Relaxed structures from a DFT study of Mo on B's site in BAs (F-43m)

They can include metastable forms, forms that only their symmetry keeps from distorting, and reference structures, such as a clean host or a free molecule. Many lattices were held, and may come from another functional.

A supercell with the defect (32 As, 31 B and 1 Mo atoms, charge +1, net moment 2 μB), relaxed in r2SCAN:
64
Lattice="0 9.573 0 -9.573 0 0 0 0 9.573" pbc="T T T"
B -4.787 0 0.004
Mo 0 0 0.004
B -2.441 2.441 0.014
B -4.787 4.787 0.004
B 0 4.787 0.004
B -7.132 7.132 0.014
As -3.599 1.197 1.201
As -5.958 3.615 1.203
As -1.197 3.599 1.201
As -8.376 5.974 1.201
As -3.615 5.958 1.203
As -5.974 8.376 1.201
As -8.209 1.365 1.368
As -1.365 8.209 1.368
B -2.441 0.01 2.445
B -4.784 2.395 2.399
B -0.01 2.441 2.445
B -7.178 4.789 2.399
B -2.395 4.784 2.399
B -9.563 7.132 2.445
B -4.789 7.178 2.399
B -7.132 9.563 2.445
As -5.958 1.2 3.618
As -1.197 1.197 3.602
As -8.374 3.615 3.618
As -3.59 3.59 3.594
As -5.983 5.983 3.594
As -1.2 5.958 3.618
As -8.376 8.376 3.602
As -3.615 8.374 3.618
B -4.787 0 4.79
B 0 0 4.79
B -7.178 2.395 4.792
B -2.395 2.395 4.788
B -4.787 4.787 4.79
B 0 4.787 4.79
B -7.178 7.178 4.788
B -2.395 7.178 4.792
As -8.376 1.197 5.977
As -3.615 1.2 5.962
As -5.983 3.59 5.987
As -1.2 3.615 5.962
As -8.374 5.959 5.962
As -3.59 5.983 5.987
As -5.959 8.374 5.962
As -1.197 8.376 5.977
B -7.132 0.011 7.136
B -9.563 2.441 7.136
B -0.011 7.132 7.136
B -2.441 9.563 7.136
B -4.789 2.395 7.182
B -7.178 4.784 7.182
B -2.395 4.789 7.182
B -4.784 7.178 7.182
As -1.364 1.364 8.212
As -8.209 8.209 8.212
As -5.974 1.197 8.38
As -8.376 3.599 8.38
As -3.615 3.615 8.377
As -5.959 5.959 8.377
As -1.197 5.974 8.38
As -3.599 8.376 8.38
B -7.132 2.441 9.566
B -2.441 7.132 9.566

A supercell with the defect (108 As, 107 B and 1 Mo atoms, charge +1, net moment 2 μB), relaxed in r2SCAN:
216
Lattice="0 14.3596 0 -14.3596 0 0 0 0 14.3596" pbc="T T T"
B -9.564 0 0
B -4.795 0 0
Mo 0 0 0
B -7.18 2.397 0
B -2.448 2.449 0.01
B -4.808 4.808 0.003
B 0 4.795 0
B -11.963 7.18 0
B -7.18 7.18 0
B -2.396 7.18 0
B -9.551 9.552 0.003
B 0 9.565 0
B -11.911 11.911 0.01
B -7.18 11.963 0
As -8.372 1.198 1.199
As -3.606 1.198 1.198
As -10.731 3.628 1.202
As -5.988 3.595 1.199
As -1.198 3.605 1.198
As -13.161 5.988 1.199
As -8.368 5.992 1.199
As -3.595 5.988 1.199
As -10.765 8.371 1.199
As -5.992 8.367 1.199
As -1.199 8.372 1.199
As -3.629 10.731 1.202
As -13.162 10.754 1.198
As -8.372 10.765 1.199
As -10.754 13.161 1.198
As -5.988 13.161 1.199
As -12.991 1.368 1.369
As -1.369 12.991 1.369
B -7.18 0 2.396
B -2.448 0.01 2.448
B -9.562 2.398 2.397
B -4.793 2.397 2.397
B -0.01 2.449 2.448
B -11.962 4.797 2.397
B -7.179 4.79 2.396
B -2.397 4.793 2.397
B -9.569 7.18 2.396
B -4.79 7.179 2.396
B 0 7.18 2.396
B -11.962 9.567 2.397
B -7.18 9.57 2.396
B -2.397 9.563 2.397
B -14.349 11.911 2.448
B -9.566 11.963 2.397
B -4.797 11.962 2.397
B -11.911 14.35 2.448
As -10.731 1.201 3.629
As -5.988 1.198 3.595
As -1.198 1.198 3.606
As -13.158 3.628 3.629
As -8.372 3.595 3.595
As -3.591 3.591 3.591
As -10.765 5.988 3.595
As -5.984 5.983 3.593
As -1.199 5.988 3.595
As -13.161 8.371 3.595
As -8.376 8.376 3.593
As -3.595 8.371 3.595
As -1.201 10.731 3.629
As -10.769 10.768 3.591
As -5.988 10.764 3.595
As -13.162 13.161 3.606
As -8.372 13.161 3.595
As -3.629 13.158 3.629
B -4.808 0.004 4.808
B 0 0 4.795
B -11.962 2.398 4.797
B -7.179 2.396 4.79
B -2.397 2.397 4.793
B -9.571 4.789 4.788
B -4.787 4.788 4.787
B -0.003 4.808 4.808
B -11.963 7.18 4.79
B -7.18 7.18 4.788
B -2.396 7.179 4.79
B -14.356 9.552 4.808
B -9.572 9.572 4.787
B -4.788 9.571 4.788
B -11.962 11.963 4.793
B -7.18 11.964 4.79
B -2.397 11.962 4.797
B -9.551 14.356 4.808
As -13.161 1.198 5.988
As -8.368 1.199 5.992
As -3.595 1.198 5.988
As -10.765 3.595 5.988
As -5.984 3.592 5.984
As -1.199 3.595 5.988
As -13.161 5.992 5.992
As -8.375 5.984 5.985
As -3.593 5.983 5.984
As -10.767 8.376 5.984
As -5.985 8.375 5.985
As -1.199 8.367 5.992
As -13.161 10.765 5.988
As -8.376 10.767 5.984
As -3.595 10.764 5.988
As -10.765 13.161 5.988
As -5.992 13.161 5.992
As -1.199 13.161 5.988
B -11.963 0 7.18
B -7.18 0 7.18
B -2.396 0 7.18
B -9.569 2.396 7.18
B -4.79 2.396 7.179
B 0 2.397 7.18
B -11.963 4.79 7.18
B -7.18 4.788 7.18
B -2.396 4.79 7.179
B -9.572 7.18 7.18
B -4.788 7.18 7.18
B 0 7.18 7.18
B -11.963 9.57 7.179
B -7.18 9.572 7.18
B -2.396 9.57 7.18
B -9.569 11.964 7.179
B -4.79 11.964 7.18
B 0 11.963 7.18
As -10.765 1.198 8.372
As -5.992 1.199 8.368
As -1.199 1.198 8.372
As -13.161 3.595 8.372
As -8.376 3.592 8.376
As -3.595 3.595 8.372
As -10.767 5.983 8.376
As -5.985 5.984 8.375
As -1.199 5.992 8.368
As -13.161 8.367 8.368
As -8.375 8.375 8.375
As -3.593 8.376 8.376
As -10.765 10.764 8.372
As -5.984 10.767 8.376
As -1.199 10.765 8.372
As -13.161 13.161 8.372
As -8.368 13.161 8.368
As -3.595 13.161 8.372
B -9.551 0.004 9.551
B 0 0 9.564
B -11.962 2.397 9.566
B -7.18 2.396 9.569
B -2.397 2.398 9.562
B -14.356 4.808 9.551
B -9.572 4.788 9.572
B -4.788 4.789 9.571
B -11.963 7.179 9.569
B -7.18 7.18 9.571
B -2.396 7.18 9.569
B -9.571 9.571 9.571
B -4.787 9.572 9.572
B -0.003 9.552 9.551
B -11.962 11.962 9.562
B -7.179 11.964 9.569
B -2.397 11.963 9.566
B -4.808 14.356 9.551
As -3.629 1.201 10.731
As -1.201 3.628 10.731
As -13.158 10.731 10.731
As -10.731 13.158 10.731
As -13.162 1.198 10.754
As -8.372 1.198 10.765
As -10.769 3.591 10.769
As -5.988 3.595 10.765
As -13.161 5.988 10.765
As -8.376 5.983 10.767
As -3.595 5.988 10.765
As -10.765 8.371 10.765
As -5.984 8.376 10.767
As -1.199 8.371 10.765
As -8.372 10.764 10.765
As -3.591 10.768 10.769
As -5.988 13.161 10.765
As -1.198 13.161 10.754
B -11.911 0.01 11.911
B -14.349 2.449 11.911
B -0.01 11.911 11.911
B -2.448 14.35 11.911
B -7.18 0 11.963
B -9.566 2.397 11.962
B -4.797 2.398 11.962
B -11.962 4.793 11.962
B -7.18 4.79 11.963
B -2.397 4.797 11.962
B -9.569 7.179 11.963
B -4.79 7.18 11.963
B 0 7.18 11.963
B -11.962 9.563 11.962
B -7.179 9.57 11.963
B -2.397 9.567 11.962
B -9.562 11.962 11.962
B -4.793 11.963 11.962
As -1.369 1.368 12.991
As -12.991 12.991 12.991
As -10.754 1.198 13.162
As -5.988 1.198 13.161
As -13.162 3.605 13.162
As -8.372 3.595 13.161
As -3.629 3.628 13.158
As -10.765 5.988 13.161
As -5.992 5.992 13.161
As -1.199 5.988 13.161
As -13.161 8.372 13.161
As -8.368 8.367 13.161
As -3.595 8.371 13.161
As -10.731 10.731 13.158
As -5.988 10.765 13.161
As -1.198 10.754 13.162
As -8.372 13.161 13.161
As -3.606 13.161 13.162
B -11.911 2.449 14.349
B -2.448 11.911 14.349
B -9.551 4.808 14.356
B -4.808 9.552 14.356

A supercell with the defect (32 As, 31 B and 1 Mo atoms, charge +1, net moment 2 μB), relaxed in HSE06 with r2SCAN's correction to the forces for the k-mesh:
64
Lattice="0 9.5368 0 -9.5368 0 0 0 0 9.5368" pbc="T T T"
B -2.431 2.432 0.011
B -4.767 4.769 0
B -7.105 7.106 0.011
As -3.586 1.191 1.193
As -5.937 3.6 1.195
As -1.193 3.584 1.193
As -3.602 5.935 1.195
As -8.346 5.95 1.193
As -5.953 8.343 1.193
As -8.175 1.362 1.363
As -1.362 8.175 1.362
B -2.431 0.012 2.43
B -4.765 2.387 2.385
B -0.011 2.432 2.431
B -7.15 4.771 2.385
B -2.385 4.768 2.385
B -9.525 7.106 2.43
B -4.769 7.152 2.385
B -7.104 9.526 2.431
As -5.937 1.194 3.602
As -1.193 1.191 3.586
As -8.343 3.6 3.602
As -3.577 3.575 3.578
As -1.195 5.935 3.602
As -5.961 5.959 3.578
As -8.346 8.343 3.586
As -3.602 8.341 3.602
B -9.536 0.001 4.767
B -4.767 0 4.767
B -7.15 2.387 4.769
B -2.385 2.387 4.765
B -4.767 4.77 4.767
B 0 4.769 4.767
B -7.15 7.152 4.765
B -2.385 7.152 4.769
As -3.602 1.194 5.937
As -1.195 3.6 5.937
As -8.343 5.935 5.937
As -5.937 8.341 5.937
As -8.346 1.191 5.952
As -5.961 3.576 5.962
As -3.577 5.959 5.962
As -1.193 8.343 5.952
B -7.104 0.012 7.104
B -9.524 2.433 7.104
B -2.385 4.771 7.15
B -0.011 7.106 7.104
B -4.766 7.152 7.15
B -2.431 9.525 7.104
B -4.769 2.387 7.15
B -7.15 4.768 7.15
As -1.363 1.362 8.175
As -8.175 8.173 8.175
As -5.953 1.191 8.345
As -8.345 3.584 8.345
As -3.602 3.6 8.343
As -5.937 5.935 8.343
As -1.194 5.951 8.346
As -3.586 8.343 8.346
Mo -9.534 0.002 9.534
B -4.768 0.001 9.536
B -7.104 2.433 9.524
B -9.536 4.769 9.536
B -2.43 7.106 9.525

A supercell with the defect (32 As, 31 B and 1 Mo atoms, charge +1, net moment 2 μB), relaxed in PBEsol with r2SCAN's correction to the forces for the k-mesh:
64
Lattice="0 9.5552 0 -9.5552 0 0 0 0 9.5552" pbc="T T T"
B -2.436 2.437 0.013
B -7.118 7.12 0.013
As -3.593 1.194 1.196
As -5.949 3.606 1.2
As -1.195 3.591 1.195
As -3.608 5.948 1.2
As -8.362 5.962 1.196
As -5.964 8.36 1.195
As -8.195 1.36 1.365
As -1.357 8.198 1.357
B -2.434 0.015 2.434
B -4.775 2.391 2.39
B -0.013 2.438 2.435
B -7.164 4.78 2.39
B -2.389 4.777 2.389
B -9.54 7.121 2.434
B -4.779 7.166 2.389
B -7.118 9.542 2.435
As -5.948 1.198 3.609
As -1.196 1.194 3.593
As -8.358 3.607 3.609
As -3.584 3.583 3.585
As -1.2 5.948 3.608
As -5.973 5.971 3.585
As -8.362 8.359 3.593
As -3.608 8.356 3.607
B -4.777 0.001 4.777
B 0.001 0.001 4.776
B -7.164 2.391 4.779
B -2.39 2.391 4.775
B -9.554 4.778 4.777
B -4.777 4.778 4.777
B -7.164 7.166 4.775
B -2.389 7.166 4.778
As -3.609 1.197 5.948
As -1.2 3.606 5.949
As -8.358 5.946 5.948
As -5.949 8.355 5.949
As -8.362 1.193 5.963
As -5.973 3.582 5.973
As -3.584 5.971 5.973
As -1.195 8.36 5.964
B -7.119 0.014 7.119
B -9.541 2.436 7.119
B -0.013 7.12 7.118
B -2.435 9.542 7.118
B -4.779 2.391 7.164
B -7.164 4.776 7.164
B -2.39 4.78 7.164
B -4.775 7.166 7.164
As -1.365 1.36 8.195
As -8.195 8.19 8.195
As -5.964 1.193 8.362
As -8.362 3.591 8.362
As -3.609 3.607 8.358
As -5.948 5.946 8.358
As -1.196 5.962 8.361
As -3.593 8.359 8.361
Mo -9.55 0.005 9.55
B -7.119 2.436 9.541
B -2.434 7.121 9.54
B -4.777 0.001 9.554
B -4.777 4.778 9.554
B 0.001 4.778 9.554
